Computed properties of Sc2Al3BN6 (R3)

This crystal was modelled from Ga2Al3BN6 (R3; itself made from AlN by substitution) by replacing Ga by Sc.

How was it computed?
Quantum ESPRESSO relaxed the cell in PBEsol, with GBRV 1.5 ultrasoft PBEsol pseudopotentials, cutoffs of 50 Ry for the orbitals and 400 Ry for the density, and Gaussian smearing of 0.02 eV. That geometry also served for the hybrid HSE06 (VASP) and SCAN+rVV10 (VASP). A copy was also relaxed with the machine-learned potential PET-OMat-S.

Computing times, on virtual CPUs of a shared Intel Xeon server
Method | k-points | One run
PBEsol (Quantum ESPRESSO) | 5×5×5 | 2.8 min on 2 CPUs
SCAN+rVV10 (VASP) | 5×5×5 | not given
HSE06 (VASP) | 3×3×3 | not given
HSE12s (VASP) | 3×3×3 | not given
RPA@r2SCAN (VASP) | n/a | not given
HSE06+BSE (VASP) | 5×5×5 | not given
PET-OMat-S | n/a | under 1 s on 1 CPU
One run is the wall time to compute the 12-atom cell from scratch, at fixed geometry with those k-points, plus any analysis of its bands, orbitals and charges, which differs between methods. The time of a method with +BSE in its name includes its semilocal bands and screening, but not the run whose gap it borrows. The RPA's time for a cell covers about twenty starts of its program, on the primitive cell and several k-meshes, which count as one run.

SCAN+rVV10 is the meta-GGA SCAN with nonlocal correlation for dispersion forces. SCAN+rVV10 typically makes a semiconductor's gap 0.8 eV too narrow.

What does the calculation predict?
Property | Method and value
Band gap (eV) | PBEsol gives 3.11, HSE06 gives 4.57, SCAN+rVV10 gives 3.62
Formation energy (eV/atom) | PBEsol gives −1.395, PET-OMat-S gives −1.325
Volume per atom (Å³) | PBEsol gives 10.58, PET-OMat-S gives 10.84
Bulk modulus (GPa) | PET-OMat-S gives 179
Harmonic-mean hole mass (m_e) | SCAN+rVV10 gives 3.13

In PBEsol the gap is indirect; the valence edge is mainly N p; the conduction edge is mainly Sc d. r2SCAN in the program VASP has no result, as its relaxation didn't settle in 14 steps. Excitons were added by the Bethe-Salpeter equation (HSE06+BSE, in VASP), on PBEsol bands moved rigidly to the gap of HSE06. In tests, such excitons' binding energies lay up to 35% above those of published calculations. The ions are held still. In a polar crystal their screening weakens the real binding, at times severalfold if it is well under 1 eV. The equation's k-mesh and limited bands can put its refractive index 5% off, or 10% near the absorption edge. HSE06's gap is often 1 to 3 eV too narrow in a wide-gap crystal, and about 1 eV in a thin film, which puts the excitons too low by as much, and an index up to 15% too high. In HSE06+BSE, the lowest direct exciton's binding energy is 0.58 eV, the lowest bright exciton's energy is 4.15 eV and the mean refractive index at 589 nm is 2.50. The binding energy counts from the smallest direct gap, and that exciton is dark or weak.

What is known of its stability?
At 0 K, PET-OMat-S finds no imaginary vibration at the zone centre. The RPA's numerical error is about 5 meV per atom in a crystal with a clear gap and 15 in one without, or at times three times that, so it doesn't resolve smaller differences. In RPA@r2SCAN (VASP), at the PBEsol geometry and so with some strain energy, this crystal's formation energy from the elements is −1.399 eV/atom.

Where are the atoms?
Trigonal, R3 (No. 146, hexagonal axes), with a = 5.479 Å, c = 14.651 Å
B 3a (0, 0, 0.0029)
N 9b (0.2872, 0.0282, 0.0378), 3a (0, 0, 0.5135), 3a (0, 0, 0.8834), 3a (0, 0, 0.2133)
Al 9b (0.3284, 0.0219, 0.1673)
Sc 3a (0, 0, 0.3549), 3a (0, 0, 0.6567)

Al has 4 N at 1.87 to 1.97 Å; B has 4 N at 1.59 to 1.75 Å.